Crystal record: Co21Ga2C6 (Fm-3m)

The starting structure is that of Co21Ga2B6 (Fm-3m), with B replaced by C.

Method
VASP relaxed the atoms and the lattice in PBE, with PBE PAW potentials (C, Co, Ga_d), a 520 eV cutoff, Gaussian smearing of 0.1 eV and 5×5×5 k-points along the computed cell's own vectors. The spins are collinear and spin–orbit coupling is left out, so no moment has an orbital part. An atom's moment is the part within a sphere round it, so the atoms' moments needn't add up to the cell's. In a test, such moments on V to Ni lay typically 0.2 to 0.4 μB from measured ordered moments. In a test, a search of spin orders like the one below ended with antiparallel spins for three in four known antiferromagnets, and with parallel ones for seven in eight ferromagnets.

Computing times, on virtual CPUs of a shared server
Method | k-points | Work | Runs | Total CPU time
PBE (VASP) | 5×5×5 | 1 cell of 29 atoms, relaxed | 4 | 11 h
A total includes any relaxation, mostly from another method's geometry, and further runs for band edges, spin states, other properties or references, whose cells and meshes can differ.

The PBE formation energy is against the pure elements, each relaxed by the same method, and has no fitted corrections. In a test on known compounds, such values lay typically 0.05 eV per atom from measured enthalpies, and over 0.18 in one case of ten.

Results
Net spin moment of the 29-atom cell: PBE gives 17.82 μB
Formation energy: PBE gives 0.039 eV/atom
Volume: PBE gives 9.51 Å³ per atom

In PBE the state given has parallel spins, and no gap or one of under 0.1 eV. Its spins started with sizes of 2.5 μB on Co. The crystal was first relaxed from a start with parallel spins, and two other patterns of signs were then tried at that geometry. The first state is the one given. The nearest other had antiparallel spins that don't cancel, with a net moment of 0.17 μB for this cell, and lay 56 meV per atom of Co above it. An order that wasn't tried may lie lower. The relaxation kept the symmetry of the atoms and their starting spins. Any distortions of under 0.02 Å were then averaged out.

As the formation energy is positive, the crystal is unstable against its elements in this method.

Structure
The crystal is cubic, Fm-3m (No. 225), with a = 10.332 Å. These and the sites are of the conventional cell, and the computed one has 29 atoms.

Element | Site | Position | Spin moment in PBE (μB)
C | 24e | 0, 0, 0.2774 | −0.03
Co | 4a | 0, 0, 0 | 1.64
Co | 32f | 0.1156, 0.1156, 0.3844 | 0.28
Co | 48h | 0, 0.1673, 0.1673 | 1.20
Ga | 8c | 1/4, 1/4, 1/4 | −0.04